Relaxed structures: HfZrCN

In HfZrCN, every Zr atom was replaced by Si or Ti. Each began in the structure of HfZrCN, and the atoms and the lattice relaxed within its symmetry.

HfZrCN (R3m), relaxed in PBEsol (VASP):
{"group": "R3m", "cell": {"a": 3.241, "c": 15.886}, "sites": [["C", "3a", 0, 0, 0.7484], ["Hf", "3a", 0, 0, 0.0007], ["N", "3a", 0, 0, 0.2519], ["Zr", "3a", 0, 0, 0.4991]]}

HfTiCN (R3m), held on the lattice of HfZrCN, relaxed in PBEsol (VASP):
{"group": "R3m", "cell": {"a": 3.241, "c": 15.886}, "sites": [["C", "3a", 0, 0, 0.7532], ["Hf", "3a", 0, 0, 0.0005], ["N", "3a", 0, 0, 0.2487], ["Ti", "3a", 0, 0, 0.4976]]}
